Zn5SSe4 (I-4m2)

The starting structure is that of ZnSe (F-43m), with 1/5 of the Se replaced by S in one ordered arrangement.

Method
PBEsol: plane-wave DFT (VASP), gave the structure
PET-MAD-S 1.6: machine-learned potential, relaxed for itself

Computing times, on virtual CPUs of a shared server
Method | k-points | One run
PBEsol (VASP) | 6×6×6 | 3.5 min on 1 CPU
PET-MAD-S 1.6 | n/a | under 1 s on 1 CPU
One run is the wall time to compute the 10-atom cell from scratch, at fixed geometry with those k-points, plus any analysis of its bands, orbitals and charges, which differs between methods.

The formation energy's elemental references include the S8 molecule.

Structure
The crystal is tetragonal (I-4m2). Its primitive cell in fractional coordinates:
a, b, c = 3.95, 3.95, 14.212 Å; α, β, γ = 97.99°, 82.01°, 90°
S 0.25 0.25 0.5
Zn 0.7957 0.2043 0.4086
Zn 0.3978 0.6022 0.2044
Zn 0 0 0
Zn 0.6022 0.3978 0.7956
Zn 0.2043 0.7957 0.5914
Se 0.8468 0.6532 0.3064
Se 0.4489 0.0511 0.1022
Se 0.0511 0.4489 0.8978
Se 0.6532 0.8468 0.6936

Stability
At 0 K, PBEsol finds it unstable, with imaginary vibration at the zone centre (down to 53i cm⁻¹).

Properties
Property | PBEsol | PET-MAD-S 1.6
Band gap (eV) | 1.34 | n/a
Formation energy (eV/atom) | −0.689 | −0.898
Volume per atom (Å³) | 21.75 | 22.08
Bulk modulus (GPa) | n/a | 63
Harmonic-mean electron mass (m_e) | 0.105 | n/a
Harmonic-mean hole mass (m_e) | 0.24 | n/a
Highest TO phonon at Γ (cm⁻¹) | 300 | 296

In PBEsol the gap is direct; the valence edge is mainly Se p; the conduction edge is mainly Zn s and Se s. The force field Stillinger-Weber disagrees on the highest TO phonon at Γ, giving 434 cm⁻¹.

Experiment
A sample of this composition has been made, with a cell that fits F-43m (Popa, 2018).